Relaxed structures: ZnSnO3

A uniaxial stress strained ZnSnO3 along [001]. Positive strain is tensile. Indices refer to the conventional cell of the ordered crystal (C2/m). The atoms and the rest of the lattice relaxed, so that the only stress is the imposed one.

ZnSnO3 (C2/m), +1.5% uniaxial strain along [001], relaxed in PBE (VASP):
{"group": "C2/m", "cell": {"a": 12.968, "b": 3.274, "c": 6.267, "beta": 104.72}, "sites": [["O", "4i", 0.005, 0.5, 0.7437], ["O", "4i", 0.1662, 0, 0.1118], ["O", "4i", 0.1751, 0, 0.5569], ["Sn", "4i", 0.1539, 0.5, 0.3087], ["Zn", "4i", 0.0877, 0, 0.7905]]}

ZnSnO3 (C2/m), +3% uniaxial strain along [001], relaxed in PBE (VASP):
{"group": "C2/m", "cell": {"a": 12.896, "b": 3.271, "c": 6.36, "beta": 105.22}, "sites": [["O", "4i", 0.007, 0.5, 0.7449], ["O", "4i", 0.166, 0, 0.1154], ["O", "4i", 0.1746, 0, 0.5559], ["Sn", "4i", 0.153, 0.5, 0.3101], ["Zn", "4i", 0.0906, 0, 0.7937]]}

ZnSnO3 (C2/m), +4.5% uniaxial strain along [001], relaxed in PBE (VASP):
{"group": "C2/m", "cell": {"a": 12.814, "b": 3.269, "c": 6.452, "beta": 105.64}, "sites": [["O", "4i", 0.0091, 0.5, 0.7465], ["O", "4i", 0.1662, 0, 0.1188], ["O", "4i", 0.1739, 0, 0.5547], ["Sn", "4i", 0.1523, 0.5, 0.3116], ["Zn", "4i", 0.0933, 0, 0.7975]]}

ZnSnO3 (C2/m), +4.5% uniaxial strain along [001], other dimensions held, relaxed in PBE (VASP):
{"group": "C2/m", "cell": {"a": 13.079, "b": 3.276, "c": 6.452, "beta": 104.81}, "sites": [["O", "4i", 0.0062, 0.5, 0.7422], ["O", "4i", 0.1627, 0, 0.118], ["O", "4i", 0.1754, 0, 0.5584], ["Sn", "4i", 0.1528, 0.5, 0.3143], ["Zn", "4i", 0.0888, 0, 0.7975]]}
